Crystal record: Ag2GeO3 (Imm2)

Ag2GeO3 was modelled from Cu2GeO3 (Imm2) by replacing Cu by Ag.

r2SCAN: meta-GGA DFT (our DFT code), gave the structure
HSE06: hybrid DFT (our DFT code), relaxed for itself
PBEsol: plane-wave DFT (our DFT code), relaxed for itself
RPA@r2SCAN: random-phase approximation (VASP), at the r2SCAN geometry

Computing times, on virtual CPUs of a shared Intel Xeon server
Method | k-points | One run
r2SCAN (our DFT code) | 10×10×10 | 3.6 min on 1 CPU
r2SCAN (VASP) | 10×10×10 | not given
PBEsol (our DFT code) | 10×10×10 | 2.2 min on 1 CPU
r2SCAN+D3(BJ)-ATM (our DFT code) | 10×10×10 | 2.4 min on 1 CPU
HSEsol (our DFT code) | 6×6×6 | 2.1 min on 2 CPUs
HSE06 (our DFT code) | 10×10×10 | 2.3 min on 12 CPUs
RPA@r2SCAN (VASP) | n/a | not given
One run is the wall time to compute the 6-atom cell from scratch, at fixed geometry with those k-points, plus any analysis of its bands, orbitals and charges, which differs between methods. The RPA's time for a cell covers about twenty starts of its program, on the primitive cell and several k-meshes, which count as one run.

The RPA's numerical error is about 5 meV per atom in a crystal with a clear gap and 15 in one without, or at times three times that, so it doesn't resolve smaller differences. The density of states is a broadened average over interpolated bands, and can be 20% or more from the value at the Fermi level itself.

The crystal is orthorhombic (Imm2). Its primitive cell in POSCAR format:
Ag2GeO3
1.0
-3.0249 0 0
0 0 -4.9291
1.5124 -5.7273 -2.4646
O Ag Ge
3 2 1
Direct
0.5 0.8008 0
0.8746 0.3287 0.7491
0.1254 0.0778 0.2509
0.699 0.3213 0.3981
0.301 0.7194 0.6019
0 0.0098 0

At 0 K, the machine-learned potential MACE-MPA-0 finds it unstable, with imaginary vibration at the zone centre (down to 29i cm⁻¹).

Property | Method and value
Band gap (eV) | r2SCAN gives 0.26, HSE06 gives 1.28, PBEsol gives 0.00
Formation energy (eV/atom) | r2SCAN gives −0.893, HSE06 gives −0.804, PBEsol gives −0.772, RPA@r2SCAN gives −0.909
Volume per atom (Å³) | r2SCAN gives 14.23, HSE06 gives 15.06, PBEsol gives 14.06
Density of states at E_F (states/eV per atom) | PBEsol gives 0.07